Nb2CSe2 (R-3m)

The starting structure is a calculated one, made by putting other elements into a structure from the Materials Project or the Crystallography Open Database and relaxing it with the learned potential PET-OMat.

The geometry is from r2SCAN+D3(BJ) (our DFT code, 500 eV cutoff) under symmetry constraints. Values from rVV10 (our DFT code) follow a separate relaxation.

Computing times, on virtual CPUs of a shared AMD EPYC server
Method | k-points | One run
r2SCAN+D3(BJ) (our DFT code) | 13×13×13 | 72 s on 1 CPU
r2SCAN+D3(BJ) (VASP) | 13×13×13 | not given
rVV10 (our DFT code) | 13×13×13 | 46 s on 1 CPU
MGGAC (VASP) | 13×13×13 | not given
r2SCAN+rVV10 (our DFT code) | 13×13×13 | 38 s on 1 CPU
HSE06+D3(BJ) (our DFT code) | 12×12×12 | 40 s on 16 CPUs
HSE12s (our DFT code) | 12×12×12 | 62 s on 16 CPUs
One run is the wall time to compute the 5-atom cell from scratch, at fixed geometry with those k-points, plus any analysis of its bands, orbitals and charges, which differs between methods.

The formation energy's elemental references include diamond-cubic C. The density of states is a broadened average over interpolated bands, and can be 20% or more from the value at the Fermi level itself.

Property | Method and value
Formation energy (eV/atom) | r2SCAN+D3(BJ) gives −0.931, rVV10 gives −0.760
Volume per atom (Å³) | r2SCAN+D3(BJ) gives 17.33, rVV10 gives 17.95
Bulk modulus (GPa) | rVV10 gives 66
Density of states at E_F (states/eV per atom) | r2SCAN+D3(BJ) gives 0.21, rVV10 gives 0.23
Shear modulus (GPa) | rVV10 gives 36
Highest phonon at Γ (cm⁻¹) | rVV10 gives 538

It has no band gap in r2SCAN+D3(BJ), and the states at the Fermi level are mainly Nb d and Se p. It has none in HSE06+D3(BJ) or HSE12s either.

At 0 K, rVV10 finds no imaginary vibration at the zone centre.

data_Nb2CSe2
_symmetry_space_group_name_H-M 'R-3m'
_symmetry_Int_Tables_number 166
_cell_length_a 3.32
_cell_length_b 3.32
_cell_length_c 27.226
_cell_angle_alpha 90
_cell_angle_beta 90
_cell_angle_gamma 120
loop_
_atom_site_label
_atom_site_fract_x
_atom_site_fract_y
_atom_site_fract_z
C1 0 0 0
Se1 0 0 0.2253
Nb1 0 0 0.3759